Relaxed structures: HgGa2Se2

Films of HgGa2Se2 with (010) faces were cut to different thicknesses. Each has the bulk's composition, and bare surfaces. Indices refer to the conventional cell of the ordered crystal (C2/m). On the hexagonal axes of the simpler crystal in which Ga and Hg aren't told apart, (010) is of the type {11-20}. The in-plane lattice was held at the bulk's, and all atoms relaxed.

The (010) surface of HgGa2Se2 (C2/m), 3.7 Å film, relaxed in PBEsol:
10
Lattice="11.1123 0.0014 0 -1.2674 6.3419 0 0 0 14.8673" pbc="T T F"
Se 2.71 1.153 6.442
Se 7.135 5.191 6.442
Hg -0.634 3.171 6.753
Ga 6.751 0.196 7.391
Ga 3.094 6.147 7.391
Ga 3.728 2.976 7.476
Ga 6.117 3.367 7.476
Hg 0 0 8.114
Se 7.769 2.02 8.425
Se 2.076 4.323 8.425

The (010) surface of HgGa2Se2 (C2/m), 5.6 Å film, relaxed in PBEsol:
15
Lattice="11.1123 0.0014 0 -1.2674 6.3419 0 0 0 16.7346" pbc="T T F"
Se 2.863 1.962 6.299
Se 6.982 4.382 6.299
Ga 4.375 0.273 6.625
Ga 5.469 6.07 6.625
Hg -0.634 3.171 6.842
Hg 0 0 8.367
Se 7.566 1.293 8.367
Ga 3.723 2.976 8.367
Ga 6.122 3.367 8.367
Se 2.279 5.051 8.367
Hg -0.634 3.171 9.893
Ga 4.375 0.273 10.11
Ga 5.469 6.07 10.11
Se 2.863 1.962 10.435
Se 6.982 4.382 10.435

The (010) surface of HgGa2Se2 (C2/m), 7.5 Å film, relaxed in PBEsol:
20
Lattice="11.1123 0.0014 0 -1.2674 6.3419 0 0 0 18.6018" pbc="T T F"
Se 2.836 1.788 6.318
Se 7.009 4.555 6.318
Ga 4.351 0.128 6.841
Ga 5.494 6.215 6.841
Hg -0.634 3.171 7.296
Hg 0 0 8.156
Ga 3.72 2.954 8.246
Ga 6.125 3.389 8.246
Se 7.711 1.492 8.374
Se 2.134 4.851 8.374
Se 2.768 1.68 10.228
Se 7.077 4.663 10.228
Ga 6.759 0.218 10.356
Hg -0.634 3.171 10.446
Ga 3.086 6.125 10.356
Hg 0 0 11.305
Ga 6.127 3.044 11.761
Ga 3.718 3.299 11.761
Se 7.643 1.384 12.284
Se 2.202 4.959 12.284

The (010) surface of HgGa2Se2 (C2/m), 9.3 Å film, relaxed in PBEsol:
25
Lattice="11.1123 0.0014 0 -1.2674 6.3419 0 0 0 20.4691" pbc="T T F"
Se 2.844 1.804 6.313
Se 7.001 4.54 6.313
Ga 4.351 0.144 6.812
Ga 5.494 6.2 6.812
Hg -0.634 3.171 7.183
Se 7.715 1.509 8.34
Ga 3.731 2.928 8.284
Ga 6.114 3.415 8.284
Se 2.13 4.834 8.34
Hg 0 0 8.583
Ga 6.767 0.195 10.235
Se 2.798 1.701 10.235
Hg -0.634 3.171 10.235
Se 7.047 4.642 10.235
Ga 3.078 6.148 10.235
Hg 0 0 11.886
Se 7.715 1.509 12.129
Se 2.13 4.834 12.129
Ga 3.731 2.928 12.185
Ga 6.114 3.415 12.185
Hg -0.634 3.171 13.287
Ga 4.351 0.144 13.657
Ga 5.494 6.2 13.657
Se 2.844 1.804 14.156
Se 7.001 4.54 14.156
